CsAgHgSe2 (I-4m2)

This crystal was built from CsLiHgSe2 (I-4m2) by replacing Li by Ag.

How was it computed?
Our DFT code relaxed the cell in HSE06, with our DFT code's soft PAW datasets, plane waves to 420 eV, Gaussian smearing of 0.02 eV. That geometry also served for RPA@r2SCAN (VASP). A copy was also relaxed with r2SCAN (our DFT code).

Computing times, on virtual CPUs of a shared AMD EPYC server
Method | k-points | One run
HSE06 (our DFT code) | 6×6×6 | 54 s on 4 CPUs
HSE06 (VASP) | 4×4×4 | not given
r2SCAN (our DFT code) | 6×6×6 | 50 s on 1 CPU
MS1 (VASP) | 6×6×6 | not given
LAK (VASP) | 6×6×6 | not given
r2SCAN0 (VASP) | 3×3×3 | not given
RPA@r2SCAN (VASP) | n/a | not given
One run is the wall time to compute the 5-atom cell from scratch, at fixed geometry with those k-points, plus any analysis of its bands, orbitals and charges, which differs between methods. Semilocal runs correct the energies, forces and stresses of HSE06 (VASP) for a coarse k-mesh, and a single run's time leaves them out. The RPA's time for a cell covers about twenty starts of its program, on the primitive cell and several k-meshes, which count as one run.

Spin-orbit coupling is left out of the properties listed below, though the crystal holds Hg. The RPA's numerical error is about 5 meV per atom in a crystal with a clear gap and 15 in one without, or at times three times that, so it doesn't resolve smaller differences.

Where are the atoms?
data_CsAgHgSe2
_symmetry_space_group_name_H-M 'I-4m2'
_symmetry_Int_Tables_number 119
_cell_length_a 4.47
_cell_length_b 4.47
_cell_length_c 14.936
_cell_angle_alpha 90
_cell_angle_beta 90
_cell_angle_gamma 90
loop_
_atom_site_label
_atom_site_fract_x
_atom_site_fract_y
_atom_site_fract_z
Ag1 0 0.5 0.25
Se1 0 0 0.3589
Cs1 0 0 0
Hg1 0.5 0 0.25

What does the calculation predict?
Property | HSE06 | r2SCAN | RPA@r2SCAN
Band gap (eV) | 1.05 | 0.56 | n/a
Formation energy (eV/atom) | −0.630 | −0.640 | −0.640
Volume per atom (Å³) | 29.85 | 29.41 | n/a
Harmonic-mean electron mass (m_e) | n/a | 0.150 | n/a

In HSE06 the gap is direct; the valence edge is mainly Se p and Ag d; the conduction edge is mainly Hg s, Se p and Se s. r2SCAN0 typically makes a semiconductor's gap 0.7 eV too wide. The hybrid r2SCAN0 in the program VASP disagrees on the band gap, giving 1.93 eV. Local-orbital PBEsol+D3 in the program PySCF disagrees on the band gap, giving 0.11 eV.

What is known of its stability?
At 0 K, PBEsol in our DFT code finds almost no stiffness against one strain.